Crystal record: ZrTi3Ge4Si4 (C222)

This crystal was modelled from TiGeSi (F222; itself made from TiSi2 by substitution) by replacing 25% of the Ti by Zr in an ordered pattern.

Method
We optimised the atoms and lattice with plane-wave r2SCAN, keeping the symmetry. For comparison we relaxed it with PBEsol and the machine-learned potential PET-OMat-S.

Computing times, on virtual CPUs of a shared Intel Xeon (Granite Rapids) server
Method | k-points | One run
r2SCAN | 6×5×5 | 3 min on 1 CPU
PBEsol | 6×5×5 | 1.7 min on 1 CPU
r2SCAN+rVV10+SOC | 6×5×5 | 7.4 min on 2 CPUs
PET-OMat-S | n/a | under 1 s on 1 CPU
One run is the wall time to compute the 12-atom cell from scratch, at fixed geometry with those k-points, plus any analysis of its bands, orbitals and charges, which differs between methods.

The density of states is a broadened average over interpolated bands, and can be 20% or more from the value at the Fermi level itself. The k-mesh alone can make changes of about 3% in the density of states, so its trend here is hardly resolved.

Structure
The crystal is orthorhombic, C222 (No. 21), with a = 8.554 Å, b = 8.752 Å, c = 4.979 Å. Its sites are Si 8l (0.088, 0.255, 0.242); Zr 2d (0, 0, 1/2); Ti 2b (0, 1/2, 0), 4k (1/4, 1/4, 0.749); Ge 4f (0.341, 0, 1/2), 4e (0.169, 0, 0).

Properties
Property | Method and value
Formation energy (eV/atom) | r2SCAN gives −0.445, PBEsol gives −0.580, PET-OMat-S gives −0.466
Volume per atom (Å³) | r2SCAN gives 15.53, PBEsol gives 15.23, PET-OMat-S gives 15.81
Bulk modulus (GPa) | PET-OMat-S gives 119
Density of states within 0.4 eV of E_F (states/eV per atom) | r2SCAN gives 0.33, PBEsol gives 0.35

It has no band gap in r2SCAN.

Stability
At 0 K, PET-OMat-S finds no imaginary vibration in a supercell of 24 atoms. Its r2SCAN energy of mixing from TiGeSi and ZrGeSi in the F222 structure is +17 meV/atom.